Relaxed structures: NbSnS2Se2

In NbSnS2Se2, a fraction x of the Nb atoms was replaced by Ta. Every composition used one cell of 12 atoms with 2 of these sites, and the atoms and the lattice relaxed.

NbSnS2Se2 (P-1), relaxed in r2SCAN+D3(BJ):
{"group": "P-1", "cell": {"a": 3.59, "b": 6.599, "c": 6.989, "alpha": 62.97, "beta": 75.13, "gamma": 89.99}, "sites": [["Nb", "1a", 0, 0, 0], ["S", "2i", 0.384, 0.7306, 0.2323], ["Se", "2i", 0.133, 0.8149, 0.7338], ["Sn", "1e", 0.5, 0.5, 0]]}

NbSnS2Se2 (P-1), relaxed in rVV10:
{"group": "P-1", "cell": {"a": 3.664, "b": 6.78, "c": 6.978, "alpha": 61.74, "beta": 74.78, "gamma": 90.0}, "sites": [["Nb", "1a", 0, 0, 0], ["S", "2i", 0.3813, 0.7319, 0.2375], ["Se", "2i", 0.1387, 0.8284, 0.7225], ["Sn", "1e", 0.5, 0.5, 0]]}

NbSnS2Se2 (P-1), relaxed in HSE06+D3(BJ):
{"group": "P-1", "cell": {"a": 3.527, "b": 6.518, "c": 6.756, "alpha": 62.34, "beta": 74.96, "gamma": 89.98}, "sites": [["Nb", "1a", 0, 0, 0], ["S", "2i", 0.3792, 0.7249, 0.2434], ["Se", "2i", 0.1377, 0.821, 0.723], ["Sn", "1e", 0.5, 0.5, 0]]}

TaNbSn2S4Se4 (P-1), relaxed in rVV10:
{"group": "P-1", "cell": {"a": 6.992, "b": 7.104, "c": 7.316, "alpha": 104.91, "beta": 105.18, "gamma": 113.66}, "sites": [["Nb", "1b", 0, 0, 0.5], ["S", "2i", 0.0292, 0.2655, 0.3217], ["S", "2i", 0.0298, 0.2656, 0.8257], ["Se", "2i", 0.4475, 0.1712, 0.1551], ["Se", "2i", 0.4491, 0.1742, 0.6554], ["Sn", "1e", 0.5, 0.5, 0], ["Sn", "1h", 0.5, 0.5, 0.5], ["Ta", "1a", 0, 0, 0]]}

TaNbSn2S4Se4 (P-1), relaxed in HSE06+D3(BJ):
{"group": "P-1", "cell": {"a": 6.773, "b": 6.91, "c": 7.05, "alpha": 104.75, "beta": 105.09, "gamma": 114.34}, "sites": [["Nb", "1b", 0, 0, 0.5], ["S", "2i", 0.0307, 0.2732, 0.3247], ["S", "2i", 0.0315, 0.2733, 0.8272], ["Se", "2i", 0.455, 0.1782, 0.159], ["Se", "2i", 0.456, 0.1818, 0.659], ["Sn", "1e", 0.5, 0.5, 0], ["Sn", "1h", 0.5, 0.5, 0.5], ["Ta", "1a", 0, 0, 0]]}

TaSnS2Se2 (P-1), relaxed in r2SCAN+D3(BJ):
{"group": "P-1", "cell": {"a": 3.578, "b": 6.623, "c": 7.005, "alpha": 63.46, "beta": 75.23, "gamma": 90.0}, "sites": [["S", "2i", 0.3854, 0.7359, 0.2298], ["Se", "2i", 0.1315, 0.8147, 0.7366], ["Sn", "1e", 0.5, 0.5, 0], ["Ta", "1a", 0, 0, 0]]}

TaSnS2Se2 (P-1), relaxed in rVV10:
{"group": "P-1", "cell": {"a": 3.651, "b": 6.807, "c": 6.995, "alpha": 62.3, "beta": 74.93, "gamma": 89.99}, "sites": [["S", "2i", 0.383, 0.7371, 0.235], ["Se", "2i", 0.1368, 0.827, 0.7259], ["Sn", "1e", 0.5, 0.5, 0], ["Ta", "1a", 0, 0, 0]]}

TaSnS2Se2 (P-1), relaxed in HSE06+D3(BJ):
{"group": "P-1", "cell": {"a": 3.523, "b": 6.546, "c": 6.778, "alpha": 62.67, "beta": 74.94, "gamma": 89.99}, "sites": [["S", "2i", 0.3795, 0.7285, 0.2414], ["Se", "2i", 0.1371, 0.8201, 0.7254], ["Sn", "1e", 0.5, 0.5, 0], ["Ta", "1a", 0, 0, 0]]}
